Computed properties of TaNbCo2Al4 (P-4m2)

The starting structure is that of TaNbAl6 (P4/mmm), with 1/3 of the Al replaced by Co in one ordered arrangement.

How was it computed?
We optimised the atoms and lattice with plane-wave r2SCAN in our DFT code, keeping the symmetry. We then ran the hybrid HSE06 (our DFT code) on the result. For comparison we relaxed it with PBEsol (our DFT code).

Computing times, on virtual CPUs of a shared AMD EPYC server
Method | k-points | One run
r2SCAN (our DFT code) | 10×10×5 | 74 s on 1 CPU
r2SCAN (GPAW) | 10×10×5 | not given
PBEsol (our DFT code) | 10×10×5 | 49 s on 1 CPU
LAK (VASP) | 10×10×5 | not given
OFR2 (VASP) | 10×10×5 | not given
HSE06 (our DFT code) | 8×8×4 | 62 s on 4 CPUs
PBEsol+DMFT (w2dynamics) | 10×10×6 | not given
One run is the wall time to compute the 8-atom cell from scratch, at fixed geometry with those k-points, plus any analysis of its bands, orbitals and charges, which differs between methods. DMFT's k-points and times are for primitive cells, which can have fewer atoms, and one run covers its bands and all the iterations of its loop.

A machine-learned potential finds that this structure, once disturbed, distorts and gains at least 27 meV per atom. The properties listed below are for a state with no moment on Co. HSE06 tends to make a metal's bands too wide and its moments too large, so a GGA is often nearer to measurement. The density of states is a broadened average over interpolated bands, and can be 20% or more from the value at the Fermi level itself.

What does the calculation predict?
Property | Method and value
Formation energy (eV/atom) | r2SCAN gives −0.180, PBEsol gives −0.222
Volume per atom (Å³) | r2SCAN gives 14.51, PBEsol gives 14.36
Bulk modulus (GPa) | PBEsol gives 136
Density of states at E_F (states/eV per atom) | r2SCAN gives 0.50, HSE06 gives 0.25, PBEsol gives 0.57

It has no band gap in r2SCAN. It has none in HSE06 either. RPA@r2SCAN in the program VASP has no result, as it didn't converge within the allowed steps. Dynamical mean-field theory (PBEsol+DMFT in w2dynamics; U = 7.3 eV and J = 0.88 eV on Co d; U = 3 eV and J = 0.48 eV on Nb d) describes the paramagnet at 600 K. Such results depend on U and J. The paramagnet is a Fermi liquid. It has a mass enhancement of 1.2 and no large unscreened d moment.

What is known of its stability?
At 0 K, PBEsol finds no imaginary vibration at the zone centre, though the machine-learned potential PET-OMat-S finds it unstable, with imaginary vibration in a supercell of 32 atoms (down to 88i cm⁻¹).

Where are the atoms?
The crystal is tetragonal (P-4m2). Its primitive cell in extended XYZ format, in Å:
8
Lattice="3.8373 0 0 0 3.8373 0 0 0 7.8829" pbc="T T T"
Al 1.919 1.919 0
Al 0 0 3.941
Al 0 1.919 1.922
Al 1.919 0 5.961
Co 1.919 0 2.291
Co 0 1.919 5.592
Nb 0 0 0
Ta 1.919 1.919 3.941